Relaxed structures: MgTe

The outermost plane of Te on both faces of a (10-10) film of MgTe was replaced by S or Se. The film has 12 atoms in its cell. They relaxed, at the in-plane lattice that an earlier step gave it.

A (10-10) film of MgTe, about 12 Å thick, relaxed in PBE (VASP):
12
Lattice="4.6072 0 0 0 7.4989 0 0 0 22.3098" pbc="T T F"
Te 2.304 6.629 6.251
Mg 2.304 4.12 7.21
Mg 0 7.319 7.67
Te 0 2.715 7.891
Te 0 6.433 10.399
Mg 0 3.604 10.586
Mg 2.304 7.353 11.723
Te 2.304 2.684 11.911
Te 2.304 6.465 14.419
Mg 2.304 3.57 14.639
Mg 0 0.371 15.1
Te 0 2.879 16.059

A (10-10) film of MgTe, about 12 Å thick, with S for the outermost Te, relaxed in PBE (VASP):
12
Lattice="4.6072 0 0 0 7.4989 0 0 0 22.8086" pbc="T T F"
S 2.304 6.614 7.219
Mg 2.304 4.298 7.646
Te 0 2.752 8.017
Mg 0 7.277 8.003
Te 0 6.362 10.731
Mg 0 3.518 10.77
Mg 2.304 7.267 12.039
Te 2.304 2.612 12.078
Mg 2.304 3.528 14.806
Te 2.304 6.501 14.792
Mg 0 0.548 15.162
S 0 2.865 15.59

A (10-10) film of MgTe, about 12 Å thick, with Se for the outermost Te, relaxed in PBE (VASP):
12
Lattice="4.6072 0 0 0 7.4989 0 0 0 22.8086" pbc="T T F"
Se 2.304 6.623 6.931
Mg 2.304 4.227 7.564
Mg 0 7.295 7.975
Te 0 2.733 8.061
Te 0 6.392 10.702
Mg 0 3.552 10.79
Mg 2.304 7.301 12.018
Te 2.304 2.642 12.107
Te 2.304 6.482 14.748
Mg 2.304 3.545 14.834
Mg 0 0.477 15.245
Se 0 2.873 15.878
